Relaxed structures: SnGe5Si2

In SnGe5Si2, one Si atom in 8 (site 2 of 2) was replaced by B, P or As. All runs used one cell of 32 atoms, in which the atoms and the lattice relaxed.

SnGe5Si2 (P3m1), relaxed in PBEsol (GPAW):
{"group": "P3m1", "cell": {"a": 4.033, "c": 13.315}, "sites": [["Ge", "1a", 0, 0, 0.3932], ["Ge", "1a", 0, 0, 0.9157], ["Ge", "1b", "1/3", "2/3", 0.3316], ["Ge", "1c", "2/3", "1/3", 0.6696], ["Ge", "1c", "2/3", "1/3", 0.8543], ["Si", "1a", 0, 0, 0.0965], ["Si", "1b", "1/3", "2/3", 0.1488], ["Sn", "1a", 0, 0, 0.5904]]}

SnGe5Si2 (P3m1), relaxed in LDA (CP2K):
{"group": "P3m1", "cell": {"a": 3.979, "c": 13.108}, "sites": [["Ge", "1a", 0, 0, 0.0855], ["Ge", "1a", 0, 0, 0.6059], ["Ge", "1b", "1/3", "2/3", 0.6673], ["Ge", "1c", "2/3", "1/3", 0.1466], ["Ge", "1c", "2/3", "1/3", 0.3314], ["Si", "1a", 0, 0, 0.9043], ["Si", "1b", "1/3", "2/3", 0.8506], ["Sn", "1a", 0, 0, 0.4085]]}

B substituting for Si (site 2 of 2) in SnGe5Si2 (P3m1), 1 in 8, relaxed in PBEsol (GPAW):
{"group": "P3m1", "cell": {"a": 7.958, "c": 13.283}, "sites": [["B", "1a", 0, 0, 0.1479], ["Ge", "1a", 0, 0, 0.3105], ["Ge", "1b", "1/3", "2/3", 0.3921], ["Ge", "1b", "1/3", "2/3", 0.9176], ["Ge", "1c", "2/3", "1/3", 0.6734], ["Ge", "1c", "2/3", "1/3", 0.8603], ["Ge", "3d", 0.1661, 0.3321, 0.8553], ["Ge", "3d", 0.1661, 0.3322, 0.6717], ["Ge", "3d", 0.3261, 0.1631, 0.3889], ["Ge", "3d", 0.3302, 0.1651, 0.9218], ["Ge", "3d", 0.5005, 0.0009, 0.3297], ["Si", "1b", "1/3", "2/3", 0.0988], ["Si", "3d", 0.3018, 0.1509, 0.1031], ["Si", "3d", 0.5014, 0.0028, 0.147], ["Sn", "1b", "1/3", "2/3", 0.5883], ["Sn", "3d", 0.3331, 0.1665, 0.5862]]}

B substituting for Si (site 2 of 2) in SnGe5Si2 (P3m1), 1 in 8, relaxed in LDA (CP2K):
{"group": "P3m1", "cell": {"a": 7.852, "c": 13.078}, "sites": [["B", "1a", 0, 0, 0.1487], ["Ge", "1a", 0, 0, 0.3117], ["Ge", "1b", "1/3", "2/3", 0.3925], ["Ge", "1b", "1/3", "2/3", 0.9167], ["Ge", "1c", "2/3", "1/3", 0.6726], ["Ge", "1c", "2/3", "1/3", 0.8597], ["Ge", "3d", 0.1661, 0.3323, 0.8547], ["Ge", "3d", 0.1663, 0.3326, 0.671], ["Ge", "3d", 0.3266, 0.1633, 0.3896], ["Ge", "3d", 0.3301, 0.1651, 0.9206], ["Ge", "3d", 0.5004, 0.0009, 0.3306], ["Si", "1b", "1/3", "2/3", 0.0982], ["Si", "3d", 0.3019, 0.151, 0.1024], ["Si", "3d", 0.5015, 0.003, 0.1475], ["Sn", "1b", "1/3", "2/3", 0.589], ["Sn", "3d", 0.3328, 0.1664, 0.5872]]}

P substituting for Si (site 2 of 2) in SnGe5Si2 (P3m1), 1 in 8, relaxed in PBEsol (GPAW):
{"group": "P3m1", "cell": {"a": 8.085, "c": 13.226}, "sites": [["Ge", "1a", 0, 0, 0.3298], ["Ge", "1b", "1/3", "2/3", 0.3942], ["Ge", "1b", "1/3", "2/3", 0.9149], ["Ge", "1c", "2/3", "1/3", 0.6692], ["Ge", "1c", "2/3", "1/3", 0.8574], ["Ge", "3d", 0.0015, 0.5007, 0.3315], ["Ge", "3d", 0.1661, 0.3321, 0.6689], ["Ge", "3d", 0.1665, 0.333, 0.8547], ["Ge", "3d", 0.3314, 0.1657, 0.9171], ["Ge", "3d", 0.3345, 0.1672, 0.3905], ["P", "1a", 0, 0, 0.1466], ["Si", "1b", "1/3", "2/3", 0.0963], ["Si", "3d", 0.0012, 0.5006, 0.1489], ["Si", "3d", 0.3348, 0.1674, 0.0989], ["Sn", "1b", "1/3", "2/3", 0.5921], ["Sn", "3d", 0.3329, 0.1664, 0.5894]]}

P substituting for Si (site 2 of 2) in SnGe5Si2 (P3m1), 1 in 8, relaxed in LDA (CP2K):
{"group": "P3m1", "cell": {"a": 7.972, "c": 13.026}, "sites": [["Ge", "1a", 0, 0, 0.3312], ["Ge", "1b", "1/3", "2/3", 0.3947], ["Ge", "1b", "1/3", "2/3", 0.9141], ["Ge", "1c", "2/3", "1/3", 0.6682], ["Ge", "1c", "2/3", "1/3", 0.8564], ["Ge", "3d", 0.0012, 0.5006, 0.3326], ["Ge", "3d", 0.1663, 0.3325, 0.668], ["Ge", "3d", 0.1666, 0.3332, 0.8539], ["Ge", "3d", 0.3313, 0.1656, 0.9158], ["Ge", "3d", 0.3345, 0.1673, 0.3915], ["P", "1a", 0, 0, 0.1473], ["Si", "1b", "1/3", "2/3", 0.0958], ["Si", "3d", 0.0012, 0.5006, 0.1497], ["Si", "3d", 0.3354, 0.1677, 0.0977], ["Sn", "1b", "1/3", "2/3", 0.5927], ["Sn", "3d", 0.3327, 0.1663, 0.5907]]}

As substituting for Si (site 2 of 2) in SnGe5Si2 (P3m1), 1 in 8, relaxed in PBEsol (GPAW):
{"group": "P3m1", "cell": {"a": 8.107, "c": 13.269}, "sites": [["As", "1a", 0, 0, 0.1459], ["Ge", "1a", 0, 0, 0.3353], ["Ge", "1b", "1/3", "2/3", 0.3939], ["Ge", "1b", "1/3", "2/3", 0.9152], ["Ge", "1c", "2/3", "1/3", 0.6676], ["Ge", "1c", "2/3", "1/3", 0.854], ["Ge", "3d", 0.0008, 0.5004, 0.3322], ["Ge", "3d", 0.1665, 0.3329, 0.669], ["Ge", "3d", 0.1667, 0.3334, 0.8548], ["Ge", "3d", 0.3337, 0.1668, 0.9153], ["Ge", "3d", 0.3352, 0.1676, 0.3924], ["Si", "1b", "1/3", "2/3", 0.0963], ["Si", "3d", 0.0009, 0.5004, 0.1496], ["Si", "3d", 0.3458, 0.1729, 0.0961], ["Sn", "1b", "1/3", "2/3", 0.5919], ["Sn", "3d", 0.3325, 0.1662, 0.5906]]}

As substituting for Si (site 2 of 2) in SnGe5Si2 (P3m1), 1 in 8, relaxed in LDA (CP2K):
{"group": "P3m1", "cell": {"a": 7.995, "c": 13.066}, "sites": [["As", "1a", 0, 0, 0.1464], ["Ge", "1a", 0, 0, 0.3363], ["Ge", "1b", "1/3", "2/3", 0.3945], ["Ge", "1b", "1/3", "2/3", 0.9144], ["Ge", "1c", "2/3", "1/3", 0.6666], ["Ge", "1c", "2/3", "1/3", 0.8531], ["Ge", "3d", 0.0006, 0.5003, 0.3332], ["Ge", "3d", 0.1666, 0.3331, 0.6682], ["Ge", "3d", 0.1667, 0.3335, 0.8541], ["Ge", "3d", 0.3337, 0.1668, 0.9142], ["Ge", "3d", 0.3351, 0.1675, 0.3932], ["Si", "1b", "1/3", "2/3", 0.0958], ["Si", "3d", 0.0009, 0.5005, 0.1503], ["Si", "3d", 0.3461, 0.1731, 0.0953], ["Sn", "1b", "1/3", "2/3", 0.5927], ["Sn", "3d", 0.3323, 0.1662, 0.5917]]}
